Crystal record: SrCa3Ir2Ag2N2 (Pmma)

SrCa3Ir2Ag2N2 was modelled from Ca2RhAgN (P4/mmm) by replacing 25% of the Ca by Sr in an ordered pattern, then replacing Rh by Ir, then rearranging the Sr and Ca atoms into a pattern of space group Pmma.

We optimised the atoms and lattice with plane-wave r2SCAN in our DFT code, keeping the symmetry. For comparison we relaxed it with PBEsol (our DFT code) and the machine-learned potential PET-MAD-S 1.6.

Computing times, on virtual CPUs of a shared AMD EPYC server
Method | k-points | One run
r2SCAN (our DFT code) | 4×4×4 | 1.7 min on 2 CPUs
r2SCAN (VASP) | 4×4×4 | not given
PBEsol (our DFT code) | 4×4×4 | 1.9 min on 1 CPU
OFR2 (VASP) | 4×4×4 | not given
r2SCAN+SOC (our DFT code) | 4×4×4 | 3.3 min on 6 CPUs
HSE06 (our DFT code) | 4×4×4 | 2 min on 8 CPUs
PET-MAD-S 1.6 | n/a | under 1 s on 1 CPU
One run is the wall time to compute the 20-atom cell from scratch, at fixed geometry with those k-points, plus any analysis of its bands, orbitals and charges, which differs between methods.

The density of states is a broadened average over interpolated bands, and can be 20% or more from the value at the Fermi level itself. The k-mesh alone can make changes of about 3% in the density of states, so its trend here is hardly resolved.

Property | r2SCAN | PBEsol | PET-MAD-S 1.6
Formation energy (eV/atom) | −0.623 | −0.575 | −0.583
Volume per atom (Å³) | 20.02 | 19.47 | 20.49
Bulk modulus (GPa) | n/a | 85 | 75
Density of states within 0.4 eV of E_F (states/eV per atom) | 0.37 | 0.38 | n/a
Shear modulus (GPa) | n/a | 45 | 36
Debye temperature from elasticity (K) | n/a | 309 | 282

It has no band gap in r2SCAN. It has none in HSE06 either.

At 0 K, PBEsol finds no imaginary vibration at the zone centre. In r2SCAN another ordering, of space group Cmmm, lies 4 meV/atom lower.

Orthorhombic, Pmma (No. 51), with a = 7.295 Å, b = 7.537 Å, c = 7.283 Å
N 2e (1/4, 0, 0.234), 2f (1/4, 1/2, 0.245)
Sr 2c (0, 0, 1/2)
Ca 2b (0, 1/2, 0), 2a (0, 0, 0), 2d (0, 1/2, 1/2)
Ir 4k (1/4, 0.251, 0.237)
Ag 4k (3/4, 0.263, 0.235)